Computed properties of Mn6InGeC2 (P4/mmm)

Mn6InGeC2 was built from Mn6SnGeC2 (P4/mmm; itself made from Mn3SnC by substitution) by replacing Sn by In.

The geometry is from PBE (Quantum ESPRESSO, 60 Ry cutoff) under symmetry constraints. Values from the machine-learned potential MACE-MPA-0 follow a separate relaxation.

Computing times, on virtual CPUs of a shared server
Method | k-points | One run
PBE (Quantum ESPRESSO) | 9×9×4 | 4.3 min on 16 CPUs
MACE-MPA-0 | n/a | under 1 s on 1 CPU
One run is the wall time to compute the 10-atom cell from scratch, at fixed geometry with those k-points, plus any analysis of its bands, orbitals and charges, which differs between methods.

The density of states is a broadened average over interpolated bands, and can be 20% or more from the value at the Fermi level itself. The formation energy's elemental references include diamond-cubic C and antiferromagnetic fcc Mn. The spins were started parallel, and another order may lie lower.

data_Mn6InGeC2
_symmetry_space_group_name_H-M 'P4/mmm'
_symmetry_Int_Tables_number 123
_cell_length_a 3.841
_cell_length_b 3.841
_cell_length_c 7.808
_cell_angle_alpha 90
_cell_angle_beta 90
_cell_angle_gamma 90
loop_
_atom_site_label
_atom_site_fract_x
_atom_site_fract_y
_atom_site_fract_z
C1 0.5 0.5 0.2509
Mn1 0.5 0.5 0
Mn2 0 0.5 0.2731
Mn3 0.5 0.5 0.5
Ge1 0 0 0.5
In1 0 0 0

At 0 K, MACE-MPA-0 finds no imaginary vibration in a supercell of 40 atoms.

Property | PBE | MACE-MPA-0
Formation energy (eV/atom) | −0.079 | −0.106
Spin moment per atom (μB) | 0.88 | n/a
Volume per atom (Å³) | 11.52 | 12.07
Bulk modulus (GPa) | n/a | 134
Density of states at E_F (states/eV per atom) | 0.76 | n/a

It has no band gap in PBE, and the states at the Fermi level are mainly Mn d.